Relaxed structures: CoSb2O6

Films of CoSb2O6 were cut with (10-10), (11-20) or (10-11) faces. Each has the bulk's composition, and bare surfaces. The in-plane lattice was held at the bulk's, and all atoms relaxed.

The (10-10) surface of CoSb2O6 (P-31m), 9.0 Å film, spin-polarized, not the ground state, relaxed in r2SCAN (VASP):
18
Lattice="5.1892 0 0 0 4.4541 0 0 0 20.6165" pbc="T T F"
O 1.386 1.047 6.198
O 3.803 3.407 6.198
Sb 0 2.227 6.595
Co 2.595 0 8.008
O 4.316 1.21 8.076
O 0.873 3.244 8.076
O 1.676 1.152 9.632
Sb 0 2.227 9.575
O 3.514 3.302 9.632
O 4.27 1.152 10.984
Sb 2.595 2.227 11.041
O 0.919 3.302 10.984
O 1.721 1.21 12.54
O 3.468 3.244 12.54
Co 0 0 12.609
Sb 2.595 2.227 14.021
O 3.981 1.047 14.419
O 1.208 3.407 14.419

The (10-10) surface of CoSb2O6 (P-31m), 9.0 Å film, spin-polarized, not the ground state, relaxed in PBEsol (VASP):
18
Lattice="5.198 0 0 0 4.4074 0 0 0 20.6165" pbc="T T F"
O 1.419 0.975 6.274
O 3.779 3.432 6.274
Sb 0 2.204 6.597
Co 2.599 0 7.971
O 4.287 1.184 8.072
O 0.911 3.223 8.072
O 1.686 1.116 9.612
Sb 0 2.204 9.581
O 3.512 3.292 9.612
O 4.286 1.116 11.005
Sb 2.599 2.204 11.035
O 0.913 3.292 11.005
O 1.688 1.184 12.544
O 3.51 3.223 12.544
Co 0 0 12.645
Sb 2.599 2.204 14.02
O 4.018 0.975 14.343
O 1.18 3.432 14.343

The (11-20) surface of CoSb2O6 (P-31m), 10.4 Å film, spin-polarized, not the ground state, relaxed in r2SCAN (VASP):
36
Lattice="8.988 0 0 0 4.4541 0 0 0 22.5954" pbc="T T F"
O 0 3.268 6.39
O 2.922 3.48 6.51
O 6.066 3.48 6.51
Sb 1.534 2.494 7.372
Sb 7.454 2.494 7.372
Co 4.494 4.119 7.367
O 0 1.274 7.976
O 2.861 1.252 8.251
O 6.127 1.252 8.251
O 1.534 3.359 9.149
O 7.454 3.359 9.149
O 4.494 3.29 9.242
Co 0 0.041 10.035
Sb 2.981 2.209 9.982
Sb 6.007 2.209 9.982
O 4.494 1.142 10.733
O 1.553 1.184 10.915
O 7.435 1.184 10.915
O 2.941 3.27 11.681
O 6.047 3.27 11.681
O 0 3.312 11.862
Sb 1.513 2.245 12.614
Sb 7.475 2.245 12.614
Co 4.494 4.413 12.56
O 2.96 1.095 13.446
O 6.028 1.095 13.446
O 0 1.164 13.353
O 1.633 3.202 14.345
O 7.355 3.202 14.345
O 4.494 3.18 14.619
Co 0 0.336 15.229
Sb 2.96 1.96 15.223
Sb 6.028 1.96 15.223
O 1.572 0.974 16.086
O 7.416 0.974 16.086
O 4.494 1.186 16.205

The (11-20) surface of CoSb2O6 (P-31m), 10.4 Å film, spin-polarized, not the ground state, relaxed in PBEsol (VASP):
36
Lattice="9.0033 0 0 0 4.4074 0 0 0 22.5954" pbc="T T F"
O 0 3.141 6.344
O 3.009 3.468 6.563
O 5.995 3.468 6.563
Sb 1.557 2.396 7.355
Sb 7.446 2.396 7.355
Co 4.502 4.081 7.436
O 0 1.184 8.065
O 2.941 1.194 8.256
O 6.063 1.194 8.256
O 1.528 3.31 9.128
O 7.475 3.31 9.128
O 4.502 3.292 9.247
Co 0 0.063 9.949
Sb 2.991 2.175 9.994
Sb 6.012 2.175 9.994
O 4.502 1.117 10.793
O 1.541 1.141 10.901
O 7.462 1.141 10.901
O 2.961 3.266 11.695
O 6.042 3.266 11.695
O 0 3.29 11.802
Sb 1.511 2.232 12.602
Sb 7.493 2.232 12.602
Co 4.502 4.344 12.647
O 0 1.116 13.349
O 2.973 1.098 13.467
O 6.03 1.098 13.467
O 1.561 3.213 14.339
O 7.442 3.213 14.339
O 4.502 3.223 14.53
Co 0 0.326 15.159
Sb 2.945 2.012 15.241
Sb 6.059 2.012 15.241
O 1.493 0.939 16.033
O 7.51 0.939 16.033
O 4.502 1.266 16.251

The (10-11) surface of CoSb2O6 (P-31m), 9.4 Å film, spin-polarized, not the ground state, relaxed in r2SCAN (VASP):
27
Lattice="5.1892 0 0 -2.5946 6.3272 0 0 0 21.798" pbc="T T F"
O 1.561 5.858 6.517
O 3.507 2.269 6.892
Sb 2.721 0.596 7.342
O -0.867 5.08 7.321
Co -0.16 3.056 7.817
O 0.893 1.14 7.855
Sb 2.619 5.63 8.139
O 1.79 3.842 8.536
O 3.574 0.14 9.046
O -0.914 2.737 9.701
O -1.793 5.362 9.971
Sb 2.583 3.582 10.349
O 1.679 1.806 10.591
Co 0 6.193 10.899
O 0.915 4.253 11.207
Sb 0.012 2.477 11.449
O 4.387 0.697 11.827
O 3.509 3.322 12.097
O -0.979 5.919 12.752
O 0.805 2.217 13.262
Sb -0.024 0.429 13.659
O 1.702 4.919 13.943
Co 2.755 3.003 13.981
O 3.462 0.98 14.477
Sb -0.126 5.463 14.456
O -0.913 3.79 14.906
O 1.033 0.201 15.281

The (10-11) surface of CoSb2O6 (P-31m), 9.4 Å film, spin-polarized, not the ground state, relaxed in PBEsol (VASP):
27
Lattice="5.198 0 0 -2.599 6.3 0 0 0 21.798" pbc="T T F"
O 1.602 5.889 6.498
O 3.64 2.363 6.932
Sb 2.737 0.647 7.327
O -0.845 5.07 7.346
O 0.888 1.217 7.891
Co -0.142 3.058 7.857
Sb 2.636 5.648 8.148
O 1.78 3.838 8.519
O 3.567 0.168 9.064
O -0.906 2.735 9.686
O -1.778 5.367 9.995
Sb 2.585 3.577 10.346
O 1.697 1.776 10.598
Co 0 6.166 10.899
O 0.902 4.257 11.2
Sb 0.014 2.456 11.452
O 4.377 0.666 11.803
O 3.505 3.298 12.112
O -0.968 5.865 12.734
O 0.819 2.195 13.279
Sb -0.037 0.385 13.65
Co 2.741 2.975 13.941
O 1.711 4.816 13.907
O 3.444 0.963 14.452
Sb -0.138 5.386 14.471
O -1.041 3.67 14.866
O 0.997 0.144 15.3
